Orthorhombic Zn3Cd5SeTe7 from first principles

Zn3Cd5SeTe7 was derived from Zn8SeTe7 (Pmm2; itself made from ZnTe by substitution) by replacing 62.5% of the Zn by Cd in an ordered pattern.

Method
r2SCAN: meta-GGA DFT (VASP), gave the structure
HSE06: hybrid DFT (VASP), at the r2SCAN geometry

Computing times, on virtual CPUs of a shared Intel Xeon server
Method | k-points | One run
r2SCAN (VASP) | 6×3×2 | 4.5 min on 12 CPUs
TASK (VASP) | 6×3×2 | 8.3 min on 4 CPUs
mBJ (VASP) | 6×3×2 | 6.1 min on 2 CPUs
HSE06 (VASP) | 4×2×1 | 4.4 min on 16 CPUs
M08-SO (VASP) | 4×2×1 | 8.7 min on 16 CPUs
One run is the wall time to compute the 16-atom cell from scratch, at fixed geometry with those k-points, plus any analysis of its bands, orbitals and charges, which differs between methods.

Spin-orbit coupling is left out of the properties listed below, though the crystal holds Te. Optical values are for the mean permittivity over polarisations, from direct transitions, broadened by 0.1 eV or more, and lack excitons, local fields and phonons. They have a k-mesh of their own (8×4×4), which can leave them a few per cent off. For HSE06 they come from the transitions of r2SCAN, all moved by the difference between the direct gaps, which can jump by a few tenths of an eV where that gap changes its k-point or its bands. The onset of absorption is not the band gap. In tests on known crystals, it was typically 23% too low in PBEsol and 8% too low in r2SCAN, but 9% too high with the hybrid HSE06.

Structure
{"space_group": "Pmm2 (No. 25)", "abc_angstrom": [4.462, 8.969, 12.709], "angles": [90, 90, 90], "sites": [["Cd", "2g", 0, 0.2654, 0.7619], ["Zn", "1d", 0.5, 0.5, 0.5008], ["Cd", "2g", 0, 0.2572, 0.2431], ["Zn", "1d", 0.5, 0.5, 0.9895], ["Zn", "1c", 0.5, 0, 0.9985], ["Cd", "1c", 0.5, 0, 0.5049], ["Se", "1b", 0, 0.5, 0.8911], ["Te", "2h", 0.5, 0.2643, 0.6261], ["Te", "1b", 0, 0.5, 0.3847], ["Te", "2h", 0.5, 0.2544, 0.1073], ["Te", "1a", 0, 0, 0.8835], ["Te", "1a", 0, 0, 0.3699]]}

Properties
Method | Band gap (eV) | Formation energy (eV/atom) | Volume per atom (Å³) | Onset of strong absorption (10 per μm), in eV
r2SCAN | 1.16 | −0.575 | 31.78 | 2.57
HSE06 | 1.56 | n/a | n/a | 2.90

In r2SCAN the gap is direct; the valence edge is mainly Te p; the conduction edge is mainly Te s, Cd s and Zn s. M08-SO typically makes a semiconductor's gap 1.7 eV too wide. The hybrid M08-SO in the program VASP disagrees on the band gap, giving 2.75 eV. Local-orbital LDA in the program SIESTA disagrees on the band gap, giving 0.54 eV.

Stability
At 0 K, the machine-learned potential SevenNet-0 finds no imaginary vibration in a supercell of 64 atoms. Its r2SCAN energy of mixing from Zn8SeTe7 and Cd8SeTe7 in the Pmm2 structure is +11 meV/atom.